Ti2NP (R3m)

This crystal was modelled from Ti2NAs (R3m) by replacing As by P.

r2SCAN: meta-GGA DFT (our DFT code), gave the structure
PBEsol: plane-wave DFT (our DFT code), relaxed for itself

Computing times, on virtual CPUs of a shared AMD EPYC server
Method | k-points | One run
r2SCAN (our DFT code) | 15×15×15 | 82 s on 1 CPU
PBEsol (our DFT code) | 15×15×15 | 48 s on 1 CPU
r2SCAN+SOC (our DFT code) | 15×15×15 | 2.7 min on 2 CPUs
HSE06 (our DFT code) | 12×12×12 | 44 s on 6 CPUs
HSE12 (our DFT code) | 12×12×12 | 42 s on 6 CPUs
RPA@r2SCAN (VASP) | n/a | not given
One run is the wall time to compute the 4-atom cell from scratch, at fixed geometry with those k-points, plus any analysis of its bands, orbitals and charges, which differs between methods. The RPA's time for a cell covers about twenty starts of its program, on the primitive cell and several k-meshes, which count as one run.

The formation energy's elemental references include orthorhombic P. The plasma energy is the unscreened one, from the bands' slopes on the Fermi surface, which was sampled on a fine grid of its own, and not on the k-mesh. It is not the plasmon's energy, which is shifted by transitions between bands. Among metals that have been measured, Drude fits to optical data mostly come within 10% of such values for simple and noble metals. They are up to about 40% lower for transition metals and their compounds, and lower still for strongly correlated ones. The mean over directions is a root mean square. The product ρλ of resistivity and mean free path follows from the Fermi surface alone, which was sampled on a fine grid of its own, and not on the k-mesh. It assumes one mean free path λ for all electrons, and gives neither ρ nor λ by itself. The smaller it is, the less resistivity a thin film's or wire's surfaces add. As a guide to real films it is rough: among metals that have been measured, fits to resistivity against thickness match it for some, and are larger for most, at times tenfold. The mean over directions is a harmonic one.

The crystal is trigonal (R3m). Its primitive cell in POSCAR format:
Ti2NP
1.0
-3.1327 0 0
1.5664 -2.713 0
1.5664 0.9043 5.7113
N Ti P
1 2 1
Direct
0.7832 0.3916 0.1748
0.9919 0.9959 0.9878
0.5906 0.7953 0.386
0.1239 0.5619 0.6858

Formation energy (eV/atom): r2SCAN gives −1.535, PBEsol gives −1.551
Volume per atom (Å³): r2SCAN gives 12.14, PBEsol gives 11.82
Drude plasma energy (mean over directions), in eV: r2SCAN gives 1.87, PBEsol gives 2.01
Resistivity times mean free path, ρλ (mean over directions), in 10⁻¹⁶ Ω m²: r2SCAN gives 59.7, PBEsol gives 53.1

It has no band gap in r2SCAN, and the states at the Fermi level are mainly Ti d. It has none in HSE06 or HSE12 either.

At 0 K, r2SCAN finds no imaginary vibration in a supercell of 500 atoms. The RPA's numerical error is about 5 meV per atom in a crystal with a clear gap and 15 in one without, or at times three times that, so it doesn't resolve smaller differences. In RPA@r2SCAN (VASP), at the r2SCAN geometry, this crystal's formation energy from the elements is −1.412 eV/atom.